Relaxed structures: CaPb2Te3

One point defect at a time was put into CaPb2Te3: Ca vacancy; He interstitial. The perfect cell has 24 atoms. Its lattice was held, and the atoms relaxed.

CaPb2Te3 (P-3m1), relaxed in r2SCAN (our DFT code):
{"group": "P-3m1", "cell": {"a": 4.588, "c": 11.289}, "sites": [["Ca", "1a", 0, 0, 0], ["Pb", "2d", "1/3", "2/3", 0.3316], ["Te", "1b", 0, 0, 0.5], ["Te", "2d", "1/3", "2/3", 0.8396]]}

CaPb2Te3 (P-3m1), relaxed in optPBE-vdW (VASP):
{"group": "P-3m1", "cell": {"a": 4.624, "c": 11.378}, "sites": [["Ca", "1a", 0, 0, 0], ["Pb", "2d", "1/3", "2/3", 0.3308], ["Te", "1b", 0, 0, 0.5], ["Te", "2d", "1/3", "2/3", 0.8415]]}

A neutral Ca vacancy in CaPb2Te3 (P-3m1), 24-atom cell, relaxed in r2SCAN (our DFT code):
{"group": "P-3m1", "cell": {"a": 9.176, "c": 11.289}, "sites": [["Ca", "3e", 0, 0.5, 0], ["Pb", "2d", "1/3", "2/3", 0.6837], ["Pb", "6i", 0.1663, 0.3326, 0.3305], ["Te", "1b", 0, 0, 0.5], ["Te", "2d", "1/3", "2/3", 0.16], ["Te", "3f", 0, 0.5, 0.5], ["Te", "6i", 0.1703, 0.3407, 0.8369]]}

A neutral Ca vacancy in CaPb2Te3 (P-3m1), 24-atom cell, relaxed in PBEsol (our DFT code):
{"group": "P-3m1", "cell": {"a": 9.051, "c": 11.136}, "sites": [["Ca", "3e", 0, 0.5, 0], ["Pb", "2d", "1/3", "2/3", 0.6836], ["Pb", "6i", 0.1663, 0.3325, 0.3304], ["Te", "1b", 0, 0, 0.5], ["Te", "2d", "1/3", "2/3", 0.1604], ["Te", "3f", 0, 0.5, 0.5], ["Te", "6i", 0.1687, 0.3374, 0.839]]}

A neutral Ca vacancy in CaPb2Te3 (P-3m1), 24-atom cell, relaxed in optPBE-vdW (VASP):
{"group": "P-3m1", "cell": {"a": 9.248, "c": 11.378}, "sites": [["Ca", "3e", 0, 0.5, 0], ["Pb", "2d", "1/3", "2/3", 0.6872], ["Pb", "6i", 0.1664, 0.3327, 0.3298], ["Te", "1b", 0, 0, 0.5], ["Te", "2d", "1/3", "2/3", 0.1587], ["Te", "3f", 0, 0.5, 0.5], ["Te", "6i", 0.1684, 0.3369, 0.8415]]}

A neutral He interstitial in CaPb2Te3 (P-3m1), 24-atom cell, relaxed in r2SCAN (our DFT code):
{"group": "P3m1", "cell": {"a": 9.176, "c": 11.289}, "sites": [["Ca", "1c", "2/3", "1/3", 0.9992], ["Ca", "3d", 0.166, 0.3321, 0.9996], ["He", "1a", 0, 0, 0.4143], ["Pb", "1a", 0, 0, 0.6768], ["Pb", "1b", "1/3", "2/3", 0.3388], ["Pb", "3d", 0.0039, 0.5019, 0.6677], ["Pb", "3d", 0.3405, 0.1703, 0.3284], ["Te", "1a", 0, 0, 0.1537], ["Te", "1b", "1/3", "2/3", 0.8411], ["Te", "1c", "2/3", "1/3", 0.498], ["Te", "3d", 0.171, 0.3419, 0.5029], ["Te", "3d", 0.3324, 0.1662, 0.8398], ["Te", "3d", 0.5011, 0.0023, 0.1604]]}

A neutral He interstitial in CaPb2Te3 (P-3m1), 24-atom cell, relaxed in PBEsol (our DFT code):
{"group": "P3m1", "cell": {"a": 9.051, "c": 11.136}, "sites": [["Ca", "1c", "2/3", "1/3", 0.9997], ["Ca", "3d", 0.1661, 0.3323, 0.9996], ["He", "1a", 0, 0, 0.4138], ["Pb", "1a", 0, 0, 0.6747], ["Pb", "1b", "1/3", "2/3", 0.3361], ["Pb", "3d", 0.0028, 0.5014, 0.6684], ["Pb", "3d", 0.3396, 0.1698, 0.3293], ["Te", "1a", 0, 0, 0.1542], ["Te", "1b", "1/3", "2/3", 0.8407], ["Te", "1c", "2/3", "1/3", 0.4991], ["Te", "3d", 0.1705, 0.3411, 0.5025], ["Te", "3d", 0.3331, 0.1666, 0.8397], ["Te", "3d", 0.5007, 0.0013, 0.1604]]}

A neutral He interstitial in CaPb2Te3 (P-3m1), 24-atom cell, relaxed in optPBE-vdW (VASP):
{"group": "P3m1", "cell": {"a": 9.248, "c": 11.378}, "sites": [["Ca", "1c", "2/3", "1/3", 0.9993], ["Ca", "3d", 0.1659, 0.3317, 0.9996], ["He", "1a", 0, 0, 0.4136], ["Pb", "1a", 0, 0, 0.6772], ["Pb", "1b", "1/3", "2/3", 0.3371], ["Pb", "3d", 0.0039, 0.5019, 0.6688], ["Pb", "3d", 0.3413, 0.1706, 0.3278], ["Te", "1a", 0, 0, 0.1525], ["Te", "1b", "1/3", "2/3", 0.8432], ["Te", "1c", "2/3", "1/3", 0.4989], ["Te", "3d", 0.1708, 0.3416, 0.5028], ["Te", "3d", 0.3328, 0.1664, 0.8417], ["Te", "3d", 0.5009, 0.0018, 0.1582]]}
